Relaxed structures: Y8C3N

In Y8C3N, a fraction x of the Y atoms was replaced by Lu. Every composition used one cell of 12 atoms with 8 of these sites, and the atoms and the lattice relaxed.

Y8C3N (R-3m), relaxed in PBEsol:
{"group": "R-3m", "cell": {"a": 7.071, "c": 18.046}, "sites": [["C", "9d", 0, 0.5, 0.5], ["N", "3b", 0, 0, 0.5], ["Y", "6c", 0, 0, 0.242], ["Y", "18h", 0.0016, 0.5008, 0.2404]]}

Y8C3N (R-3m), relaxed in HSE06:
{"group": "R-3m", "cell": {"a": 7.176, "c": 18.075}, "sites": [["C", "9d", 0, 0.5, 0.5], ["N", "3b", 0, 0, 0.5], ["Y", "6c", 0, 0, 0.2424], ["Y", "18h", 0.0006, 0.5003, 0.2408]]}

Y7LuC3N (R3m), relaxed in PBEsol:
{"group": "R3m", "cell": {"a": 7.045, "c": 17.929}, "sites": [["C", "9b", 0.0029, 0.5015, 0.4992], ["Lu", "3a", 0, 0, 0.7611], ["N", "3a", 0, 0, 0.5001], ["Y", "3a", 0, 0, 0.2412], ["Y", "9b", 0.0022, 0.5011, 0.2413], ["Y", "9b", 0.1678, 0.3357, 0.092]]}

Y7LuC3N (R3m), relaxed in HSE06:
{"group": "R3m", "cell": {"a": 7.152, "c": 17.983}, "sites": [["C", "9b", 0.0019, 0.5009, 0.4996], ["Lu", "3a", 0, 0, 0.7599], ["N", "3a", 0, 0, 0.5001], ["Y", "3a", 0, 0, 0.2416], ["Y", "9b", 0.0011, 0.5006, 0.2414], ["Y", "9b", 0.1673, 0.3346, 0.0918]]}

Y4Lu4C3N (C2/m), relaxed in PBEsol:
{"group": "C2/m", "cell": {"a": 12.04, "b": 6.971, "c": 7.138, "beta": 124.73}, "sites": [["C", "2c", 0, 0, 0.5], ["C", "4f", 0.25, 0.25, 0.5], ["Lu", "4i", 0.2374, 0.5, 0.7144], ["Lu", "4i", 0.24, 0, 0.7195], ["N", "2d", 0, 0.5, 0.5], ["Y", "8j", 0.0033, 0.2505, 0.2669]]}

Y4Lu4C3N (C2/m), relaxed in HSE06:
{"group": "C2/m", "cell": {"a": 12.244, "b": 7.082, "c": 7.198, "beta": 124.8}, "sites": [["C", "2c", 0, 0, 0.5], ["C", "4f", 0.25, 0.25, 0.5], ["Lu", "4i", 0.2384, 0.5, 0.7169], ["Lu", "4i", 0.2403, 0, 0.7214], ["N", "2d", 0, 0.5, 0.5], ["Y", "8j", 0.0049, 0.2501, 0.2689]]}

YLu7C3N (Cm), relaxed in PBEsol:
{"group": "Cm", "cell": {"a": 11.915, "b": 6.874, "c": 6.991, "beta": 124.57}, "sites": [["C", "2a", 0, 0, 0.5], ["C", "4b", 0.25, 0.2479, 0.4976], ["Lu", "2a", 0.2431, 0, 0.7281], ["Lu", "2a", 0.257, 0.5, 0.2722], ["Lu", "2a", 0.2573, 0, 0.2703], ["Lu", "4b", 0.009, 0.2517, 0.2765], ["Lu", "4b", 0.4912, 0.2484, 0.724], ["N", "2a", 0.4972, 0, 0.4969], ["Y", "2a", 0.245, 0.5, 0.7363]]}

YLu7C3N (Cm), relaxed in HSE06:
{"group": "Cm", "cell": {"a": 12.126, "b": 6.998, "c": 7.09, "beta": 124.73}, "sites": [["C", "2a", 0.0001, 0, 0.5001], ["C", "4b", 0.2501, 0.2486, 0.4985], ["Lu", "2a", 0.2428, 0, 0.7275], ["Lu", "2a", 0.2573, 0, 0.2714], ["Lu", "2a", 0.2573, 0.5, 0.2727], ["Lu", "4b", 0.009, 0.2508, 0.2765], ["Lu", "4b", 0.491, 0.2491, 0.7237], ["N", "2a", 0.4979, 0, 0.4978], ["Y", "2a", 0.2443, 0.5, 0.733]]}

Lu8C3N (R-3m), relaxed in PBEsol:
{"group": "R-3m", "cell": {"a": 6.848, "c": 17.162}, "sites": [["C", "9d", 0, 0.5, 0.5], ["Lu", "6c", 0, 0, 0.2436], ["Lu", "18h", 0.001, 0.5005, 0.2423], ["N", "3b", 0, 0, 0.5]]}

Lu8C3N (R-3m), relaxed in HSE06:
{"group": "R-3m", "cell": {"a": 6.974, "c": 17.396}, "sites": [["C", "9d", 0, 0.5, 0.5], ["Lu", "6c", 0, 0, 0.2431], ["Lu", "18h", 0.0002, 0.5001, 0.242], ["N", "3b", 0, 0, 0.5]]}
